Crystal record: MgCd2Zn2O5 (P1)

MgCd2Zn2O5 was derived from MgCd2Zn2O5 (Imm2; itself made from ZnO by substitution) by rearranging the Zn and Cd atoms into a pattern of space group Cm.

VASP relaxed the cell in r2SCAN, with PBE PAW potentials (O, Mg, Zn, Cd), a 520 eV cutoff, Gaussian smearing of 0.02 eV. That geometry also served for the hybrid HSE06 (VASP). A copy was also relaxed with PBEsol (VASP).

Computing times, on virtual CPUs of a shared Intel Xeon server
Method | k-points | One run
r2SCAN (VASP) | 7×5×7 | 4.2 min on 12 CPUs
PBEsol (VASP) | 7×5×7 | 4.6 min on 1 CPU
revTPSS (VASP) | 7×5×7 | 11 min on 4 CPUs
HSE06 (VASP) | 4×3×4 | 10 min on 16 CPUs
One run is the wall time to compute the 10-atom cell from scratch, at fixed geometry with those k-points, plus any analysis of its bands, orbitals and charges, which differs between methods.

To within 0.02 Å, the relaxed crystal has the higher symmetry Cm. In a test of crystals so near a higher symmetry, about one in twenty had stopped over 1 meV per atom short of its minimum.

The crystal is triclinic (P1). Its primitive cell in JSON:
{"lattice_angstrom": [[-3.3461, 0.0003, -0.0002], [0.0002, 1.2191, -4.4944], [1.6733, -8.9421, -0.0138]], "species": ["O", "O", "O", "O", "O", "Mg", "Zn", "Zn", "Cd", "Cd"], "fractional": [[0.401, 0.1373, 0.8019], [0.8118, 0.5406, 0.6234], [0.2097, 0.0015, 0.4195], [0.5891, 0.3844, 0.1783], [0.9886, 0.7172, 0.9773], [0.4909, 0.4937, 0.9818], [0.309, 0.3039, 0.6177], [0.9003, 0.9002, 0.8005], [0.7051, 0.6884, 0.4103], [0.0946, 0.0828, 0.1893]]}

At 0 K, PBEsol finds no imaginary vibration at the zone centre.

Property | r2SCAN | HSE06 | PBEsol
Band gap (eV) | 0.90 | 1.97 | 0.42
Formation energy (eV/atom) | −1.693 | n/a | −1.521
Volume per atom (Å³) | 13.45 | n/a | 13.40
Bulk modulus (GPa) | n/a | n/a | 119
Harmonic-mean electron mass (m_e) | 0.184 | n/a | 0.115

In r2SCAN the gap is direct; the valence edge is mainly O p.